Relaxed structures: Au3In3Sn2

Films of Au3In3Sn2 with (110) faces were cut to different thicknesses. Each has the bulk's composition, and bare surfaces. Indices refer to the conventional cell of the ordered crystal (Pmm2). On the tetragonal axes of the simpler crystal in which In and Sn aren't told apart, (110) is of the type {110}. The in-plane lattice was held at the bulk's, and all atoms relaxed.

The (110) surface of Au3In3Sn2 (Pmm2), 4.8 Å film, relaxed in PBEsol:
16
Lattice="4.744 0 0 0 15.8668 0 0 0 15.379" pbc="T T F"
Au 4.68 6.526 6.295
Au 2.308 7.969 6.31
Au 4.68 9.387 6.318
In 2.308 5.105 6.469
In 2.308 10.858 6.493
In 4.68 2.611 6.644
Sn 4.681 13.337 6.553
Sn 2.308 15.607 6.617
In 2.308 2.611 8.735
Sn 2.308 13.337 8.826
Sn 4.68 15.607 8.762
In 4.68 5.105 8.91
In 4.68 10.858 8.886
Au 2.308 6.526 9.084
Au 4.68 7.969 9.069
Au 2.308 9.387 9.061

The (110) surface of Au3In3Sn2 (Pmm2), 7.1 Å film, relaxed in PBEsol:
24
Lattice="4.744 0 0 0 15.8668 0 0 0 17.758" pbc="T T F"
In 2.289 10.873 5.939
In 2.288 5.157 6.247
Au 4.66 6.591 6.315
Au 2.289 8.052 6.291
Au 4.661 9.507 6.324
Sn 4.66 12.852 6.464
In 4.661 2.923 6.72
Sn 2.298 15.097 7.241
Sn 4.659 0.447 8.879
In 2.287 2.991 8.879
In 4.659 5.168 8.879
Au 2.287 6.563 8.879
Au 4.659 8.045 8.879
Au 2.287 9.511 8.879
In 4.659 10.895 8.879
Sn 2.287 12.613 8.879
Sn 2.276 15.097 10.517
In 4.657 2.923 11.038
Sn 4.659 12.852 11.294
Au 4.658 6.591 11.443
Au 4.657 9.507 11.434
In 2.286 5.157 11.511
Au 2.285 8.052 11.467
In 2.286 10.873 11.818

The (110) surface of Au3In3Sn2 (Pmm2), 9.5 Å film, relaxed in PBEsol:
32
Lattice="4.744 0 0 0 15.8668 0 0 0 20.137" pbc="T T F"
Au 4.661 6.454 6.226
Au 4.662 9.343 6.157
In 2.288 10.795 6.211
In 2.287 5.023 6.266
In 4.646 2.507 6.382
Sn 4.618 13.415 6.708
Au 2.29 7.91 6.78
Sn 2.27 0.068 6.854
In 4.65 4.768 8.631
Au 4.655 7.944 8.631
In 4.655 11.009 8.582
Sn 4.645 0.004 8.926
In 2.273 2.538 8.899
Sn 2.264 13.399 8.891
Au 2.28 9.55 9.13
Au 2.276 6.339 9.165
Au 4.628 6.339 10.972
Au 4.624 9.55 11.007
Sn 2.259 0.004 11.211
In 4.632 2.538 11.238
Sn 4.64 13.399 11.246
In 2.254 4.768 11.506
Au 2.249 7.944 11.506
In 2.25 11.009 11.555
Sn 4.634 0.068 13.283
Au 4.614 7.91 13.357
Sn 2.286 13.415 13.429
In 2.258 2.507 13.755
In 4.617 5.023 13.87
Au 2.243 6.454 13.911
In 4.616 10.795 13.926
Au 2.242 9.343 13.98
